Relaxed structures: Ga

Films of Ga with (110) faces were cut to different thicknesses. Each has the bulk's composition, and bare surfaces. The in-plane lattice was held at the bulk's, and all atoms relaxed.

Ga (I4/mmm), relaxed in r2SCAN+rVV10:
{"group": "I4/mmm", "cell": {"a": 2.795, "c": 4.496}, "sites": [["Ga", "2a", 0, 0, 0]]}

The (110) surface of Ga (I4/mmm), 6.0 Å film, relaxed in r2SCAN:
3
Lattice="3.0091 -0.0394 0 -0.3468 2.9893 0 0 0 16.996" pbc="T T F"
Ga 1.331 1.475 6.455
Ga 0 0 8.498
Ga 1.331 1.475 10.541

The (110) surface of Ga (I4/mmm), 6.0 Å film, relaxed in PBEsol:
3
Lattice="2.9953 -0.0278 0 -0.3337 2.9767 0 0 0 16.996" pbc="T T F"
Ga 1.331 1.474 6.46
Ga 0 0 8.498
Ga 1.331 1.474 10.536

The (110) surface of Ga (I4/mmm), 6.0 Å film, relaxed in r2SCAN+rVV10:
3
Lattice="2.9931 -0.0391 0 -0.3448 2.9734 0 0 0 16.996" pbc="T T F"
Ga 1.324 1.467 6.451
Ga 0 0 8.498
Ga 1.324 1.467 10.545

The (110) surface of Ga (I4/mmm), 10.0 Å film, relaxed in r2SCAN:
5
Lattice="3.0091 -0.0394 0 -0.3468 2.9893 0 0 0 20.992" pbc="T T F"
Ga 1.331 1.475 6.462
Ga 0 0 8.495
Ga 1.331 1.475 10.496
Ga 0 0 12.497
Ga 1.331 1.475 14.53

The (110) surface of Ga (I4/mmm), 10.0 Å film, relaxed in PBEsol:
5
Lattice="2.9953 -0.0278 0 -0.3337 2.9767 0 0 0 20.992" pbc="T T F"
Ga 1.331 1.474 6.454
Ga 0 0 8.495
Ga 1.331 1.474 10.496
Ga 0 0 12.497
Ga 1.331 1.474 14.538

The (110) surface of Ga (I4/mmm), 10.0 Å film, relaxed in r2SCAN+rVV10:
5
Lattice="2.9931 -0.0391 0 -0.3448 2.9734 0 0 0 20.992" pbc="T T F"
Ga 1.324 1.467 6.462
Ga 0 0 8.502
Ga 1.324 1.467 10.496
Ga 0 0 12.49
Ga 1.324 1.467 14.53

The (110) surface of Ga (I4/mmm), 14.0 Å film, relaxed in r2SCAN:
7
Lattice="3.0091 -0.0394 0 -0.3468 2.9893 0 0 0 24.988" pbc="T T F"
Ga 1.331 1.475 6.492
Ga 0 0 8.535
Ga 1.331 1.475 10.481
Ga 0 0 12.494
Ga 1.331 1.475 14.507
Ga 0 0 16.453
Ga 1.331 1.475 18.496

The (110) surface of Ga (I4/mmm), 14.0 Å film, relaxed in PBEsol:
7
Lattice="2.9953 -0.0278 0 -0.3337 2.9767 0 0 0 24.988" pbc="T T F"
Ga 1.331 1.474 6.499
Ga 0 0 8.544
Ga 1.331 1.474 10.492
Ga 0 0 12.494
Ga 1.331 1.474 14.496
Ga 0 0 16.444
Ga 1.331 1.474 18.489

The (110) surface of Ga (I4/mmm), 14.0 Å film, relaxed in r2SCAN+rVV10:
7
Lattice="2.9931 -0.0391 0 -0.3448 2.9734 0 0 0 24.988" pbc="T T F"
Ga 1.324 1.467 6.505
Ga 0 0 8.549
Ga 1.324 1.467 10.492
Ga 0 0 12.494
Ga 1.324 1.467 14.496
Ga 0 0 16.439
Ga 1.324 1.467 18.483

The (110) surface of Ga (I4/mmm), 18.0 Å film, relaxed in r2SCAN:
9
Lattice="3.0091 -0.0394 0 -0.3468 2.9893 0 0 0 28.984" pbc="T T F"
Ga 1.331 1.475 6.551
Ga 0 0 8.558
Ga 1.331 1.475 10.505
Ga 0 0 12.528
Ga 1.331 1.475 14.492
Ga 0 0 16.456
Ga 1.331 1.475 18.479
Ga 0 0 20.426
Ga 1.331 1.475 22.433

The (110) surface of Ga (I4/mmm), 18.0 Å film, relaxed in PBEsol:
9
Lattice="2.9953 -0.0278 0 -0.3337 2.9767 0 0 0 28.984" pbc="T T F"
Ga 1.331 1.474 6.582
Ga 0 0 8.585
Ga 1.331 1.474 10.528
Ga 0 0 12.535
Ga 1.331 1.474 14.492
Ga 0 0 16.449
Ga 1.331 1.474 18.456
Ga 0 0 20.399
Ga 1.331 1.474 22.402

The (110) surface of Ga (I4/mmm), 18.0 Å film, relaxed in r2SCAN+rVV10:
9
Lattice="2.9931 -0.0391 0 -0.3448 2.9734 0 0 0 28.984" pbc="T T F"
Ga 1.324 1.467 6.576
Ga 0 0 8.583
Ga 1.324 1.467 10.525
Ga 0 0 12.536
Ga 1.324 1.467 14.492
Ga 0 0 16.448
Ga 1.324 1.467 18.459
Ga 0 0 20.401
Ga 1.324 1.467 22.408
